Computed properties of Ag2In3Sn (Fmm2)

This crystal was built from AgIn2 (I4/mcm) by replacing 25% of the In by Sn in an ordered pattern.

How was it computed?
The geometry is from r2SCAN (our DFT code, 500 eV cutoff) under symmetry constraints. Values from PBEsol (our DFT code), the machine-learned potential PET-OMat-S and r2SCAN-L (VASP) follow a separate relaxation.

Computing times, on virtual CPUs of a shared AMD EPYC server
Method | k-points | One run
r2SCAN (our DFT code) | 8×8×8 | 1.8 min on 1 CPU
PBEsol (our DFT code) | 8×8×8 | 66 s on 1 CPU
TPSS (VASP) | 8×8×8 | not given
r2SCAN-L (VASP) | 8×8×8 | not given
HSE06 (our DFT code) | 7×7×7 | 72 s on 6 CPUs
PET-OMat-S | n/a | under 1 s on 1 CPU
One run is the wall time to compute the 6-atom cell from scratch, at fixed geometry with those k-points, plus any analysis of its bands, orbitals and charges, which differs between methods.

r2SCAN-L is an orbital-free form of r2SCAN, which takes the density's Laplacian in place of the kinetic energy density. The density of states is a broadened average over interpolated bands, and can be 20% or more from the value at the Fermi level itself.

Where are the atoms?
The crystal is orthorhombic (Fmm2). Its primitive cell in POSCAR format:
Ag2In3Sn
1.0
-3.4471 3.4471 2.8329
3.4471 -3.4471 2.8329
3.4756 3.4756 -2.8329
Ag Sn In
2 1 3
Direct
0.2508 0.2508 0.0017
0.7508 0.7508 0.0017
0.6536 0.1536 0.8072
0.3441 0.8441 0.1883
0.1557 0.3449 0.5006
0.8449 0.6557 0.5006

What does the calculation predict?
Method | Formation energy (eV/atom) | Volume per atom (Å³) | Bulk modulus (GPa) | Density of states within 0.4 eV of E_F (states/eV per atom)
r2SCAN | −0.009 | 22.63 | n/a | 0.34
PBEsol | −0.061 | 21.95 | 67 | 0.35
PET-OMat-S | −0.045 | 23.61 | 54 | n/a
r2SCAN-L | n/a | 23.23 | n/a | 0.38

It has no band gap in r2SCAN. It has none in HSE06 either.

What is known of its stability?
At 0 K, r2SCAN finds no imaginary vibration at the zone centre.